Relaxed structures: MgZnO2

A uniaxial stress strained MgZnO2 along [11-20]. Positive strain is tensile. The atoms and the rest of the lattice relaxed, so that the only stress is the imposed one.

MgZnO2 (P3m1), -0.8% uniaxial strain along [11-20], relaxed in PBE (VASP):
{"group": "Cm", "cell": {"a": 5.734, "b": 3.274, "c": 5.22, "beta": 90.02}, "sites": [["Mg", "2a", 0.0005, 0, 0.5054], ["O", "2a", 0.0012, 0, 0.1219], ["O", "2a", 0.3323, 0, 0.6137], ["Zn", "2a", 0.3327, 0, 0.9984]]}

MgZnO2 (P3m1), -1.6% uniaxial strain along [11-20], relaxed in PBE (VASP):
{"group": "Cm", "cell": {"a": 5.751, "b": 3.247, "c": 5.233, "beta": 90.03}, "sites": [["Mg", "2a", 0.001, 0, 0.5049], ["O", "2a", 0.0024, 0, 0.1225], ["O", "2a", 0.3312, 0, 0.6142], ["Zn", "2a", 0.332, 0, 0.9978]]}

MgZnO2 (P3m1), -2.4% uniaxial strain along [11-20], relaxed in PBE (VASP):
{"group": "Cm", "cell": {"a": 5.768, "b": 3.221, "c": 5.245, "beta": 90.05}, "sites": [["Mg", "2a", 0.0016, 0, 0.5043], ["O", "2a", 0.0035, 0, 0.1232], ["O", "2a", 0.3302, 0, 0.6147], ["Zn", "2a", 0.3314, 0, 0.9971]]}

MgZnO2 (P3m1), -2.4% uniaxial strain along [11-20], other dimensions held, relaxed in PBE (VASP):
{"group": "Cm", "cell": {"a": 5.716, "b": 3.221, "c": 5.208, "beta": 90.0}, "sites": [["Mg", "2a", 0.0011, 0, 0.5046], ["O", "2a", 0.0027, 0, 0.123], ["O", "2a", 0.3309, 0, 0.6142], ["Zn", "2a", 0.3319, 0, 0.9975]]}
